Relaxed structures: Ge4S2SeTe

One point defect at a time was put into a sheet of Ge4S2SeTe: Ge vacancy (next to 2 S and 1 Te); Ge-on-Se antisite; Ge-on-Te antisite. The perfect cell has 32 atoms. Its lattice was held, and the atoms relaxed.

A sheet of Ge4S2SeTe, relaxed in PBEsol (GPAW):
32
Lattice="-7.8196 8.2205 0 -7.8196 -8.2205 0 0 0 15.793" pbc="T T F"
Te -13.684 1.799 6.382
Te -9.774 1.799 6.382
Te -5.865 1.799 6.382
Te -1.955 1.799 6.382
Ge -7.82 -4.447 6.718
Se -9.774 -2.276 6.677
Se -5.865 -2.276 6.677
Ge -11.729 3.773 6.718
Ge -7.82 3.773 6.718
Ge -3.91 3.773 6.718
Se -9.774 5.945 6.677
Se -5.865 5.945 6.677
Ge -11.729 -0.497 6.818
Ge -7.82 -0.497 6.818
Ge -3.91 -0.497 6.818
Ge -7.82 7.723 6.818
S -7.82 -4.335 9.079
Ge -9.774 -2.694 9.146
Ge -5.865 -2.694 9.146
S -11.729 -0.181 9.149
S -7.82 -0.181 9.149
S -3.91 -0.181 9.149
Ge -13.684 1.446 9.076
Ge -9.774 1.446 9.076
Ge -5.865 1.446 9.076
Ge -1.955 1.446 9.076
S -11.729 3.885 9.079
S -7.82 3.885 9.079
S -3.91 3.885 9.079
Ge -9.774 5.527 9.146
Ge -5.865 5.527 9.146
S -7.82 8.04 9.149

A neutral Ge vacancy (next to 2 S and 1 Te) in a sheet of Ge4S2SeTe, 32-atom cell, relaxed in PBEsol (GPAW):
31
Lattice="-7.8196 8.2205 0 -7.8196 -8.2205 0 0 0 15.793" pbc="T T F"
Te -13.684 1.702 6.234
Te -9.744 1.846 6.389
Te -1.986 1.846 6.389
Te -5.865 1.876 6.364
Se -9.632 -2.347 6.563
Se -9.917 5.874 6.563
Se -5.865 6.06 6.616
Se -5.865 -2.324 6.685
Ge -7.803 3.851 6.72
Ge -3.926 3.851 6.72
Ge -7.765 -0.523 6.802
Ge -3.964 -0.523 6.802
Ge -11.683 -0.418 6.833
Ge -7.866 7.802 6.833
Ge -7.776 -4.551 6.869
Ge -11.773 3.67 6.869
S -7.767 -4.394 9.145
Ge -9.823 -2.53 9.112
S -11.438 -0.385 9.123
S -7.754 -0.177 9.129
S -3.975 -0.177 9.129
Ge -9.749 1.373 9.118
Ge -1.981 1.373 9.118
Ge -5.865 1.484 9.072
S -11.782 3.827 9.145
S -7.792 4.03 9.065
S -3.938 4.03 9.065
Ge -9.726 5.69 9.112
Ge -5.865 5.665 9.115
S -8.111 7.836 9.123
Ge -5.865 -2.833 9.223

A neutral Ge-on-Se antisite in a sheet of Ge4S2SeTe, 32-atom cell, relaxed in PBEsol (GPAW):
32
Lattice="-7.8196 8.2205 0 -7.8196 -8.2205 0 0 0 15.793" pbc="T T F"
Ge -5.865 -2.409 6.211
Te -9.722 1.733 6.354
Te -2.008 1.733 6.354
Te -13.684 1.797 6.427
Te -5.865 1.839 6.416
Se -9.776 -2.26 6.71
Ge -7.813 3.769 6.724
Ge -3.916 3.769 6.724
Se -5.865 5.946 6.731
Se -9.772 5.96 6.71
Ge -7.755 -4.383 6.77
Ge -7.803 -0.584 6.797
Ge -3.926 -0.584 6.797
Ge -11.794 3.838 6.77
Ge -11.733 -0.488 6.855
Ge -7.816 7.732 6.855
Ge -5.865 -2.637 8.952
S -7.795 -4.294 9.12
S -7.786 -0.178 9.14
S -3.943 -0.178 9.14
Ge -9.716 1.445 9.097
Ge -2.013 1.445 9.097
Ge -13.684 1.476 9.111
Ge -5.865 1.452 9.113
S -11.754 3.926 9.12
S -7.852 3.881 9.089
S -3.878 3.881 9.089
Ge -9.765 -2.679 9.181
S -11.691 -0.159 9.182
Ge -9.784 5.541 9.181
Ge -5.865 5.512 9.182
S -7.858 8.062 9.182

A neutral Ge-on-Te antisite in a sheet of Ge4S2SeTe, 32-atom cell, relaxed in PBEsol (GPAW):
32
Lattice="-7.8196 8.2205 0 -7.8196 -8.2205 0 0 0 15.793" pbc="T T F"
Ge -13.684 1.675 6.194
Te -9.791 1.821 6.393
Te -5.865 1.827 6.396
Te -1.939 1.821 6.393
Se -9.675 -2.37 6.588
Se -9.874 5.851 6.588
Se -5.865 -2.245 6.724
Ge -7.828 3.802 6.726
Ge -3.902 3.802 6.726
Se -5.865 5.947 6.713
Ge -7.703 -4.625 6.781
Ge -7.805 -0.521 6.798
Ge -3.924 -0.521 6.798
Ge -11.846 3.596 6.781
Ge -11.818 -0.381 6.862
Ge -7.731 7.84 6.862
Ge -13.684 1.499 8.948
S -7.774 -4.329 9.136
Ge -9.707 -2.686 9.098
S -7.842 -0.172 9.131
S -3.887 -0.172 9.131
Ge -9.769 1.464 9.095
Ge -5.865 1.465 9.07
Ge -1.96 1.464 9.095
S -11.775 3.892 9.136
S -7.879 3.908 9.082
S -3.85 3.908 9.082
Ge -9.842 5.535 9.098
Ge -5.865 -2.674 9.209
S -11.743 -0.147 9.192
Ge -5.865 5.555 9.16
S -7.806 8.074 9.192
